Relaxed structures: Ni3Sb

Films of Ni3Sb with (111) faces were cut to different thicknesses. Each has the bulk's composition, and bare surfaces. The in-plane lattice was held at the bulk's, and all atoms relaxed.

The (111) surface of Ni3Sb (Pm-3m), 4.2 Å film, relaxed in r2SCAN (VASP):
8
Lattice="5.2229 0 0 -2.6114 4.5231 0 0 0 15.125" pbc="T T F"
Sb 2.611 1.508 6.296
Ni 0 1.521 6.616
Ni -1.295 3.763 6.616
Ni 1.295 3.763 6.616
Ni 1.317 0.76 8.509
Ni 3.906 0.76 8.509
Ni 2.611 3.003 8.509
Sb 0 3.015 8.829

The (111) surface of Ni3Sb (Pm-3m), 4.2 Å film, relaxed in PBEsol (VASP):
8
Lattice="5.2048 0 0 -2.6024 4.5075 0 0 0 15.125" pbc="T T F"
Sb 2.602 1.503 6.31
Ni 0 1.515 6.613
Ni -1.291 3.75 6.613
Ni 1.291 3.75 6.613
Ni 1.312 0.757 8.512
Ni 3.893 0.757 8.512
Ni 2.602 2.993 8.512
Sb 0 3.005 8.815

The (111) surface of Ni3Sb (Pm-3m), 6.4 Å film, relaxed in r2SCAN (VASP):
12
Lattice="5.2229 0 0 -2.6114 4.5231 0 0 0 17.2499" pbc="T T F"
Sb 2.611 1.508 6.305
Ni 0 1.475 6.601
Ni -1.334 3.786 6.601
Ni 1.334 3.786 6.601
Ni 1.306 0.754 8.625
Ni 3.917 0.754 8.625
Sb 0 3.015 8.625
Ni 2.611 3.015 8.625
Ni 2.611 0.033 10.649
Ni 1.334 2.245 10.649
Ni 3.889 2.245 10.649
Sb 0 0 10.945

The (111) surface of Ni3Sb (Pm-3m), 6.4 Å film, relaxed in PBEsol (VASP):
12
Lattice="5.2048 0 0 -2.6024 4.5075 0 0 0 17.2499" pbc="T T F"
Sb 2.602 1.503 6.324
Ni 0 1.472 6.604
Ni -1.327 3.771 6.604
Ni 1.327 3.771 6.604
Ni 1.301 0.751 8.625
Ni 3.904 0.751 8.625
Sb 0 3.005 8.625
Ni 2.602 3.005 8.625
Ni 2.602 0.03 10.646
Ni 1.327 2.239 10.646
Ni 3.878 2.239 10.646
Sb 0 0 10.926

The (111) surface of Ni3Sb (Pm-3m), 8.5 Å film, relaxed in r2SCAN (VASP):
16
Lattice="5.2229 0 0 -2.6114 4.5231 0 0 0 19.3749" pbc="T T F"
Sb 2.611 1.508 6.281
Ni 0 1.475 6.598
Ni -1.334 3.786 6.598
Ni 1.334 3.786 6.598
Ni 1.325 0.765 8.618
Ni 3.898 0.765 8.618
Sb 0 3.015 8.637
Ni 2.611 2.993 8.618
Sb 0 0 10.738
Ni 2.611 0.023 10.757
Ni 1.325 2.25 10.757
Ni 3.898 2.25 10.757
Ni 0 1.541 12.777
Ni -1.277 3.753 12.777
Ni 1.277 3.753 12.777
Sb 2.611 1.508 13.094

The (111) surface of Ni3Sb (Pm-3m), 8.5 Å film, relaxed in PBEsol (VASP):
16
Lattice="5.2048 0 0 -2.6024 4.5075 0 0 0 19.3749" pbc="T T F"
Sb 2.602 1.503 6.307
Ni 0 1.471 6.603
Ni -1.328 3.772 6.603
Ni 1.328 3.772 6.603
Ni 1.319 0.762 8.623
Ni 3.886 0.762 8.623
Sb 0 3.005 8.636
Ni 2.602 2.984 8.623
Sb 0 0 10.739
Ni 2.602 0.021 10.752
Ni 1.319 2.243 10.752
Ni 3.886 2.243 10.752
Ni 0 1.534 12.772
Ni -1.274 3.741 12.772
Ni 1.274 3.741 12.772
Sb 2.602 1.503 13.068
